Tetragonal SrZn2SnGe from first principles

SrZn2SnGe was built from SrZn2GaGe (I4mm) by replacing Ga by Sn.

Method
The geometry is from r2SCAN (our DFT code, 500 eV cutoff) under symmetry constraints. Values from the hybrid HSE06 (our DFT code) follow a separate relaxation.

Computing times, on virtual CPUs of a shared AMD EPYC server
Method | k-points | One run
r2SCAN (our DFT code) | 10×10×10 | 54 s on 1 CPU
LAK (VASP) | 10×10×10 | not given
HSE06 (our DFT code) | 8×8×8 | 89 s on 6 CPUs
HISS (our DFT code) | 8×8×8 | 91 s on 6 CPUs
One run is the wall time to compute the 5-atom cell from scratch, at fixed geometry with those k-points, plus any analysis of its bands, orbitals and charges, which differs between methods.

A machine-learned potential finds that this structure, once disturbed, distorts and gains at least 14 meV per atom. The plasma energy is the unscreened one, from the bands' slopes on the Fermi surface, which was sampled on a fine grid of its own, and not on the k-mesh. It is not the plasmon's energy, which is shifted by transitions between bands. Among metals that have been measured, Drude fits to optical data mostly come within 10% of such values for simple and noble metals. They are up to about 40% lower for transition metals and their compounds, and lower still for strongly correlated ones. The mean over directions is a root mean square. The product ρλ of resistivity and mean free path follows from the Fermi surface alone, which was sampled on a fine grid of its own, and not on the k-mesh. It assumes one mean free path λ for all electrons, and gives neither ρ nor λ by itself. The smaller it is, the less resistivity a thin film's or wire's surfaces add. As a guide to real films it is rough: among metals that have been measured, fits to resistivity against thickness match it for some, and are larger for most, at times tenfold. The mean over directions is a harmonic one, and can be far from the value in any one direction: here the values in the basal plane and along c differ by a factor of up to 1.6. HSE06 tends to make a metal's bands too wide and its moments too large, so a GGA is often nearer to measurement.

Structure
The crystal is tetragonal (I4mm). Its primitive cell in POSCAR format:
SrZn2SnGe
1.0
0 -4.5348 0
-4.5348 0 0
2.2674 -2.2674 -5.4716
Zn Sn Ge Sr
2 1 1 1
Direct
0.7431 0.7569 0.5138
0.2431 0.2569 0.5138
0.379 0.621 0.242
0.6254 0.3746 0.7492
0.006 0.994 0.988

Stability
At 0 K, PBEsol in our DFT code finds it unstable, with imaginary vibration at the zone centre (down to 54i cm⁻¹).

Properties
Property | r2SCAN | HSE06
Formation energy (eV/atom) | −0.376 | −0.353
Volume per atom (Å³) | 22.50 | 22.86
Drude plasma energy (mean over directions), in eV | 3.74 | n/a
Resistivity times mean free path, ρλ (mean over directions), in 10⁻¹⁶ Ω m² | 28.6 | n/a

It has no band gap in r2SCAN. It has none in HSE06 or HISS either.